Relaxed structures: TiMoS4

One point defect at a time was put into TiMoS4: S vacancy (next to 3 Mo); S vacancy (next to 3 Ti). The perfect cell has 24 atoms. Its lattice was held, and the atoms relaxed.

A neutral S vacancy (next to 3 Ti) in TiMoS4 (P-6m2), 24-atom cell, relaxed in PBE+D3(BJ) (VASP):
{"group": "P3m1", "cell": {"a": 6.434, "c": 11.872}, "sites": [["Mo", "1a", 0, 0, 0.4986], ["Mo", "3d", 0.0001, 0.5, 0.4985], ["S", "1a", 0, 0, 0.9202], ["S", "1c", "2/3", "1/3", 0.3688], ["S", "1c", "2/3", "1/3", 0.6279], ["S", "3d", 0.1664, 0.3329, 0.6284], ["S", "3d", 0.1665, 0.3329, 0.3687], ["S", "3d", 0.5012, 0.0025, 0.1299], ["S", "3d", 0.5022, 0.0043, 0.8646], ["Ti", "1c", "2/3", "1/3", 0], ["Ti", "3d", 0.188, 0.3759, 0.9952]]}
